Computed properties of TlRbLi2Te2 (P4mm)

This crystal was built from CsRbLi2Te2 (P4mm) by replacing Cs by Tl.

Structure relaxed by PBEsol in the program VASP. Also run on that structure: the hybrid HSE06 (PySCF). Relaxed separately: the machine-learned potential MACE-MPA-0 and r2SCAN (GPAW).

Computing times, on virtual CPUs of a shared AMD EPYC server
Method | k-points | One run
PBEsol (VASP) | 6×6×4 | not given
r2SCAN (GPAW) | 6×6×4 | 4.1 min on 2 CPUs
HSE06 (PySCF) | 3×3×2 | not given
MACE-MPA-0 | n/a | under 1 s on 1 CPU
One run is the wall time to compute the 6-atom cell from scratch, at fixed geometry with those k-points, plus any analysis of its bands, orbitals and charges, which differs between methods.

The HSE06 k-mesh misses a band edge, which was reached by a step of 0.33 eV along the PBEsol bands. Spin-orbit coupling is left out of the properties listed below, though the crystal holds Te and Tl.

The crystal is tetragonal (P4mm). Its primitive cell in extended XYZ format, in Å:
6
Lattice="4.773 0 0 0 4.773 0 0 0 7.8785" pbc="T T T"
Li 2.386 0 5.255
Li 0 2.386 5.255
Rb 2.386 2.386 2.453
Te 0 0 3.833
Te 2.386 2.386 6.793
Tl 0 0 7.556

Property | Method and value
Band gap (eV) | PBEsol gives 1.50, HSE06 gives 1.92, r2SCAN gives 1.81
Formation energy (eV/atom) | PBEsol gives −0.844, MACE-MPA-0 gives −0.885, r2SCAN gives −1.001
Volume per atom (Å³) | PBEsol gives 29.91, MACE-MPA-0 gives 32.15, r2SCAN gives 31.18
Mean static permittivity | PBEsol gives 20.1
Bulk modulus (GPa) | PBEsol gives 15
Harmonic-mean electron mass (m_e) | r2SCAN gives 0.425
Harmonic-mean hole mass (m_e) | PBEsol gives 0.44

In PBEsol the gap is indirect; the valence edge is mainly Te p and Tl s; the conduction edge is mainly Tl p. The hybrid ωB97X in the program VASP has no result, as it failed a test of convergence.

At 0 K, PBEsol finds no imaginary vibration at the zone centre, though LDA in the program GPAW finds almost no stiffness against one strain.